Relaxed structures: CdTe

A uniaxial stress strained CdTe along [0001]. Positive strain is tensile. The atoms and the rest of the lattice relaxed, so that the only stress is the imposed one.

CdTe (P6422), -2% uniaxial strain along [0001], relaxed in PBEsol (Quantum ESPRESSO):
{"group": "P6_422", "cell": {"a": 4.574, "c": 10.082}, "sites": [["Cd", "3c", 0, 0.5, "1/3"], ["Te", "3d", 0, 0.5, "5/6"]]}

CdTe (P6422), -1% uniaxial strain along [0001], relaxed in PBEsol (Quantum ESPRESSO):
{"group": "P6_422", "cell": {"a": 4.549, "c": 10.184}, "sites": [["Cd", "3c", 0, 0.5, "1/3"], ["Te", "3d", 0, 0.5, "5/6"]]}

CdTe (P6422), +1% uniaxial strain along [0001], relaxed in PBEsol (Quantum ESPRESSO):
{"group": "P6_422", "cell": {"a": 4.511, "c": 10.39}, "sites": [["Cd", "3c", 0, 0.5, "1/3"], ["Te", "3d", 0, 0.5, "5/6"]]}

CdTe (P6422), +2% uniaxial strain along [0001], relaxed in PBEsol (Quantum ESPRESSO):
{"group": "P6_422", "cell": {"a": 4.496, "c": 10.493}, "sites": [["Cd", "3c", 0, 0.5, "1/3"], ["Te", "3d", 0, 0.5, "5/6"]]}

CdTe (P6422), +2% uniaxial strain along [0001], other dimensions held, relaxed in PBEsol (Quantum ESPRESSO):
{"group": "P6_422", "cell": {"a": 4.529, "c": 10.493}, "sites": [["Cd", "3c", 0, 0.5, "1/3"], ["Te", "3d", 0, 0.5, "5/6"]]}
